Monoclinic MgFeF4 from first principles

The starting structure is a calculated one from the Alexandria database (agm005796183).

r2SCAN: meta-GGA DFT (our DFT code), gave the structure
HSE06: hybrid DFT (our DFT code), relaxed for itself
PBEsol: plane-wave DFT (our DFT code), relaxed for itself

Computing times, on virtual CPUs of a shared AMD EPYC server
Method | k-points | One run
r2SCAN (our DFT code) | 5×5×7 | 2 min on 1 CPU
r2SCAN (VASP) | 5×5×7 | not given
PBEsol (our DFT code) | 5×5×7 | 66 s on 1 CPU
r2SCAN+rVV10 (our DFT code) | 5×5×7 | 88 s on 2 CPUs
HSE06 (our DFT code) | 5×5×7 | 83 s on 6 CPUs
PBEsol+DMFT (w2dynamics) | 8×8×8 | not given
One run is the wall time to compute the 12-atom cell from scratch, at fixed geometry with those k-points, plus any analysis of its bands, orbitals and charges, which differs between methods. DMFT's k-points and times are for primitive cells, which can have fewer atoms, and one run covers its bands and all the iterations of its loop.

Bulk MgFeF4 was computed with parallel spins. At its relaxed geometry under PBEsol, the lower of two antiparallel starts ends within 15 meV per magnetic atom, so the true order is left open.

The crystal is monoclinic (C2/c). Its primitive cell in POSCAR format:
MgFeF4
1.0
3.425 -5.4262 -0.0039
3.425 5.4262 -0.0039
-3.3424 0 3.6014
F Mg Fe
8 2 2
Direct
0.9849 0.3904 0.1876
0.0151 0.6096 0.8124
0.6096 0.0151 0.3124
0.3904 0.9849 0.6876
0.1892 0.2775 0.787
0.8108 0.7225 0.213
0.7225 0.8108 0.713
0.2775 0.1892 0.287
0.9136 0.0864 0.25
0.0864 0.9136 0.75
0.3451 0.6549 0.25
0.6549 0.3451 0.75

Band gap (eV): r2SCAN gives 1.17, HSE06 gives 3.99, PBEsol gives 0.14
Formation energy (eV/atom): r2SCAN gives −3.044, HSE06 gives −3.090, PBEsol gives −2.616
Spin moment per atom (μB): r2SCAN gives 0.67, HSE06 gives 0.67, PBEsol gives 0.67
Volume per atom (Å³): r2SCAN gives 11.14, HSE06 gives 11.37, PBEsol gives 11.16

In r2SCAN the valence edge is mainly Fe d; the conduction edge is mainly Fe d. Local-orbital LDA in the program CP2K has no result, as it didn't converge within the allowed steps. Dynamical mean-field theory (PBEsol+DMFT in w2dynamics; U = 7.2 eV and J = 0.82 eV on Fe d; a static U of 12 eV on F p) describes the paramagnet at 600 K. Such results depend on U and J, and a gap is typically 0.6 eV off. The paramagnet is an insulator, whose states are 97% Fe d just below the gap and 95% just above. It has a gap of about 5.2 eV and unscreened d moments of up to 3.9 μB.

At 0 K, PBEsol finds no imaginary vibration at the zone centre.